Relaxed structures: YHBrI

Sheets with different numbers of (0001) layers were taken from layered YHBrI, stacked as in the bulk. Indices refer to the conventional cell of the ordered crystal (P-3m1). Each sheet stands free in vacuum, and its atoms and in-plane lattice relaxed.

YHBrI (P-3m1), relaxed in rVV10 (our DFT code):
{"group": "P-3m1", "cell": {"a": 3.937, "c": 14.661}, "sites": [["Br", "2d", "1/3", "2/3", 0.8958], ["H", "2d", "1/3", "2/3", 0.2361], ["I", "2d", "1/3", "2/3", 0.6178], ["Y", "2c", 0, 0, 0.2336]]}

YHBrI (P-3m1), relaxed in r2SCAN+rVV10 (our DFT code):
{"group": "P-3m1", "cell": {"a": 3.906, "c": 14.705}, "sites": [["Br", "2d", "1/3", "2/3", 0.8931], ["H", "2d", "1/3", "2/3", 0.2365], ["I", "2d", "1/3", "2/3", 0.62], ["Y", "2c", 0, 0, 0.234]]}

A sheet of YHBrI (P-3m1), 1 layer, relaxed in HSE06+D3 (VASP):
4
Lattice="3.9027 0 0 -1.9513 3.3798 0 0 0 17.0754" pbc="T T F"
Br 1.951 1.127 6.534
Y 0 0 8.398
H 0 2.253 8.438
I 1.951 1.127 10.536

A sheet of YHBrI (P-3m1), 1 layer, relaxed in rVV10 (our DFT code):
4
Lattice="3.9353 0 0 -1.9677 3.4081 0 0 0 17.0754" pbc="T T F"
Br 1.968 1.136 6.497
Y 0 0 8.397
H 0 2.272 8.434
I 1.968 1.136 10.577

A sheet of YHBrI (P-3m1), 1 layer, relaxed in r2SCAN+D3(BJ) (our DFT code):
4
Lattice="3.9105 0 0 -1.9553 3.3866 0 0 0 17.0754" pbc="T T F"
Br 1.955 1.129 6.527
Y 0 0 8.398
H 0 2.258 8.434
I 1.955 1.129 10.546

A sheet of YHBrI (P-3m1), 1 layer, relaxed in r2SCAN+rVV10 (our DFT code):
4
Lattice="3.9066 0 0 -1.9533 3.3833 0 0 0 17.0754" pbc="T T F"
Br 1.953 1.128 6.528
Y 0 0 8.398
H 0 2.256 8.435
I 1.953 1.128 10.545

A sheet of YHBrI (P-3m1), 2 layers, relaxed in HSE06+D3 (VASP):
8
Lattice="3.899 0 0 -1.9495 3.3767 0 0 0 24.6047" pbc="T T F"
Br 1.95 1.126 6.427
Y 0 0 8.291
H 0 2.251 8.332
I 1.95 1.126 10.425
I 0 2.251 14.18
Y 0 0 16.314
H 1.95 1.126 16.273
Br 0 2.251 18.178

A sheet of YHBrI (P-3m1), 2 layers, relaxed in rVV10 (our DFT code):
8
Lattice="3.935 0 0 -1.9675 3.4078 0 0 0 24.6047" pbc="T T F"
Br 1.968 1.136 6.49
Y 0 0 8.389
H 0 2.272 8.429
I 1.968 1.136 10.57
I 0 2.272 14.035
Y 0 0 16.215
H 1.968 1.136 16.176
Br 0 2.272 18.115

A sheet of YHBrI (P-3m1), 2 layers, relaxed in r2SCAN+D3(BJ) (our DFT code):
8
Lattice="3.9076 0 0 -1.9538 3.3841 0 0 0 24.6047" pbc="T T F"
Br 1.954 1.128 6.499
Y 0 0 8.37
H 0 2.256 8.408
I 1.954 1.128 10.517
I 0 2.256 14.087
Y 0 0 16.234
H 1.954 1.128 16.196
Br 0 2.256 18.106

A sheet of YHBrI (P-3m1), 2 layers, relaxed in r2SCAN+rVV10 (our DFT code):
8
Lattice="3.9058 0 0 -1.9529 3.3825 0 0 0 24.6047" pbc="T T F"
Br 1.953 1.128 6.511
Y 0 0 8.382
H 0 2.255 8.42
I 1.953 1.128 10.531
I 0 2.255 14.074
Y 0 0 16.222
H 1.953 1.128 16.184
Br 0 2.255 18.094

A sheet of YHBrI (P-3m1), 3 layers, relaxed in HSE06+D3 (VASP):
12
Lattice="3.8997 0 0 -1.9498 3.3772 0 0 0 31.7359" pbc="T T F"
Br 1.95 1.126 6.303
Y 0 0 8.167
H 0 2.251 8.207
I 1.95 1.126 10.301
I 0 2.251 14.069
Y 0 0 16.202
H 1.95 1.126 16.162
Br 0 2.251 18.061
Br 1.95 1.126 21.435
Y 0 0 23.294
H 0 2.251 23.333
I 1.95 1.126 25.431

A sheet of YHBrI (P-3m1), 3 layers, relaxed in rVV10 (our DFT code):
12
Lattice="3.9359 0 0 -1.968 3.4086 0 0 0 31.7359" pbc="T T F"
Br 1.968 1.136 6.501
Y 0 0 8.399
H 0 2.272 8.439
I 1.968 1.136 10.579
I 0 2.272 14.032
Y 0 0 16.211
H 1.968 1.136 16.173
Br 0 2.272 18.106
Br 1.968 1.136 21.157
Y 0 0 23.052
H 0 2.272 23.087
I 1.968 1.136 25.231

A sheet of YHBrI (P-3m1), 3 layers, relaxed in r2SCAN+D3(BJ) (our DFT code):
12
Lattice="3.9075 0 0 -1.9538 3.384 0 0 0 31.7359" pbc="T T F"
Br 1.954 1.128 6.47
Y 0 0 8.342
H 0 2.256 8.38
I 1.954 1.128 10.489
I 0 2.256 14.054
Y 0 0 16.2
H 1.954 1.128 16.163
Br 0 2.256 18.067
Br 1.954 1.128 21.253
Y 0 0 23.121
H 0 2.256 23.157
I 1.954 1.128 25.27

A sheet of YHBrI (P-3m1), 3 layers, relaxed in r2SCAN+rVV10 (our DFT code):
12
Lattice="3.906 0 0 -1.953 3.3827 0 0 0 31.7359" pbc="T T F"
Br 1.953 1.128 6.499
Y 0 0 8.37
H 0 2.255 8.408
I 1.953 1.128 10.517
I 0 2.255 14.054
Y 0 0 16.2
H 1.953 1.128 16.163
Br 0 2.255 18.069
Br 1.953 1.128 21.224
Y 0 0 23.093
H 0 2.255 23.128
I 1.953 1.128 25.239
